Relaxed structures: Pb6STe5

In Pb6STe5, a fraction x of the Te atoms was replaced by Se. Every composition used one cell of 12 atoms with 5 of these sites, and the atoms and the lattice relaxed.

Pb6STe5 (C2/m), relaxed in HSE06 (VASP):
{"group": "C2/m", "cell": {"a": 23.579, "b": 4.542, "c": 7.867, "beta": 109.47}, "sites": [["Pb", "4i", 0.0757, 0.5, 0.9244], ["Pb", "4i", 0.0798, 0, 0.3952], ["Pb", "4i", 0.2478, 0.5, 0.7576], ["S", "2a", 0, 0, 0], ["Te", "2d", 0, 0.5, 0.5], ["Te", "4i", 0.1601, 0, 0.8283], ["Te", "4i", 0.1682, 0.5, 0.3332]]}

Pb6STe4Se (Cm), relaxed in PBEsol (GPAW):
{"group": "Cm", "cell": {"a": 23.064, "b": 4.445, "c": 7.69, "beta": 109.44}, "sites": [["Pb", "2a", 0.0766, 0.5, 0.9202], ["Pb", "2a", 0.0783, 0, 0.3988], ["Pb", "2a", 0.2531, 0.5, 0.7532], ["Pb", "2a", 0.2543, 0, 0.2547], ["Pb", "2a", 0.4148, 0.5, 0.6086], ["Pb", "2a", 0.423, 0, 0.0631], ["S", "2a", 0.0004, 0, 0.9991], ["Se", "2a", 0.3321, 0, 0.6678], ["Te", "2a", 0.1639, 0, 0.8312], ["Te", "2a", 0.1673, 0.5, 0.3338], ["Te", "2a", 0.3405, 0.5, 0.1722], ["Te", "2a", 0.4955, 0, 0.4971]]}

Pb6STe4Se (Cm), relaxed in r2SCAN (VASP) (doubtful: the cells may differ in a second way, such as a distortion that only some of them made, so their differences needn't come from the stated change):
{"group": "Cm", "cell": {"a": 23.404, "b": 4.516, "c": 7.826, "beta": 109.39}, "sites": [["Pb", "2a", 0.0758, 0, 0.3856], ["Pb", "2a", 0.0777, 0.5, 0.9172], ["Pb", "2a", 0.2524, 0, 0.2476], ["Pb", "2a", 0.2533, 0.5, 0.7498], ["Pb", "2a", 0.4138, 0.5, 0.6003], ["Pb", "2a", 0.4222, 0, 0.0601], ["S", "2a", 0.0012, 0, 0.0064], ["Se", "2a", 0.3338, 0, 0.6767], ["Te", "2a", 0.1654, 0, 0.8376], ["Te", "2a", 0.1675, 0.5, 0.3391], ["Te", "2a", 0.3402, 0.5, 0.176], ["Te", "2a", 0.4967, 0, 0.5036]]}

Pb6STe2Se3 (C2/m), relaxed in HSE06 (VASP):
{"group": "C2/m", "cell": {"a": 22.964, "b": 4.418, "c": 7.649, "beta": 109.4}, "sites": [["Pb", "4i", 0.0772, 0.5, 0.921], ["Pb", "4i", 0.0785, 0, 0.4015], ["Pb", "4i", 0.2467, 0, 0.2623], ["S", "2a", 0, 0, 0], ["Se", "2d", 0, 0.5, 0.5], ["Se", "4i", 0.1622, 0.5, 0.3286], ["Te", "4i", 0.1658, 0, 0.832]]}

Pb6STe2Se3 (C2/m), relaxed in PBEsol (GPAW):
{"group": "C2/m", "cell": {"a": 22.661, "b": 4.365, "c": 7.546, "beta": 109.37}, "sites": [["Pb", "4i", 0.0768, 0.5, 0.9204], ["Pb", "4i", 0.0785, 0, 0.4013], ["Pb", "4i", 0.247, 0, 0.264], ["S", "2a", 0, 0, 0], ["Se", "2d", 0, 0.5, 0.5], ["Se", "4i", 0.162, 0.5, 0.3288], ["Te", "4i", 0.1658, 0, 0.832]]}

Pb6STe2Se3 (C2/m), relaxed in r2SCAN (VASP):
{"group": "C2/m", "cell": {"a": 23.001, "b": 4.43, "c": 7.661, "beta": 109.39}, "sites": [["Pb", "4i", 0.0771, 0.5, 0.9207], ["Pb", "4i", 0.0784, 0, 0.4013], ["Pb", "4i", 0.2467, 0, 0.2629], ["S", "2a", 0, 0, 0], ["Se", "2d", 0, 0.5, 0.5], ["Se", "4i", 0.1621, 0.5, 0.3285], ["Te", "4i", 0.1657, 0, 0.8318]]}

Pb6STeSe4 (Cm), relaxed in PBEsol (GPAW):
{"group": "Cm", "cell": {"a": 22.459, "b": 4.326, "c": 7.481, "beta": 109.38}, "sites": [["Pb", "2a", 0.0802, 0, 0.412], ["Pb", "2a", 0.0817, 0.5, 0.9155], ["Pb", "2a", 0.2454, 0, 0.2516], ["Pb", "2a", 0.2472, 0.5, 0.741], ["Pb", "2a", 0.4193, 0.5, 0.6022], ["Pb", "2a", 0.425, 0, 0.0758], ["S", "2a", 0.0048, 0, 0.0041], ["Se", "2a", 0.1626, 0.5, 0.3297], ["Se", "2a", 0.1656, 0, 0.8322], ["Se", "2a", 0.3331, 0, 0.6673], ["Se", "2a", 0.4988, 0, 0.4998], ["Te", "2a", 0.3362, 0.5, 0.1688]]}

Pb6STeSe4 (Cm), relaxed in r2SCAN (VASP):
{"group": "Cm", "cell": {"a": 22.785, "b": 4.388, "c": 7.592, "beta": 109.39}, "sites": [["Pb", "2a", 0.0798, 0, 0.41], ["Pb", "2a", 0.0817, 0.5, 0.915], ["Pb", "2a", 0.2449, 0, 0.2497], ["Pb", "2a", 0.2471, 0.5, 0.7405], ["Pb", "2a", 0.419, 0.5, 0.6005], ["Pb", "2a", 0.4245, 0, 0.0752], ["S", "2a", 0.0048, 0, 0.0051], ["Se", "2a", 0.163, 0.5, 0.3307], ["Se", "2a", 0.1659, 0, 0.8334], ["Se", "2a", 0.3336, 0, 0.6689], ["Se", "2a", 0.4995, 0, 0.5015], ["Te", "2a", 0.3362, 0.5, 0.1694]]}

Pb6SSe5 (C2/m), relaxed in HSE06 (VASP):
{"group": "C2/m", "cell": {"a": 22.546, "b": 4.337, "c": 7.515, "beta": 109.45}, "sites": [["Pb", "4i", 0.0803, 0.5, 0.9192], ["Pb", "4i", 0.0823, 0, 0.4099], ["Pb", "4i", 0.249, 0.5, 0.7519], ["S", "2a", 0, 0, 0], ["Se", "2d", 0, 0.5, 0.5], ["Se", "4i", 0.1644, 0, 0.8319], ["Se", "4i", 0.167, 0.5, 0.3329]]}

Pb6SSe5 (C2/m), relaxed in PBEsol (GPAW):
{"group": "C2/m", "cell": {"a": 22.257, "b": 4.285, "c": 7.419, "beta": 109.42}, "sites": [["Pb", "4i", 0.0801, 0.5, 0.9196], ["Pb", "4i", 0.0822, 0, 0.4093], ["Pb", "4i", 0.249, 0.5, 0.7524], ["S", "2a", 0, 0, 0], ["Se", "2d", 0, 0.5, 0.5], ["Se", "4i", 0.164, 0, 0.8315], ["Se", "4i", 0.1672, 0.5, 0.3331]]}

Pb6SSe5 (C2/m), relaxed in r2SCAN (VASP):
{"group": "C2/m", "cell": {"a": 22.572, "b": 4.345, "c": 7.524, "beta": 109.44}, "sites": [["Pb", "4i", 0.0803, 0.5, 0.9193], ["Pb", "4i", 0.0822, 0, 0.4097], ["Pb", "4i", 0.249, 0.5, 0.752], ["S", "2a", 0, 0, 0], ["Se", "2d", 0, 0.5, 0.5], ["Se", "4i", 0.1643, 0, 0.8318], ["Se", "4i", 0.1671, 0.5, 0.3329]]}
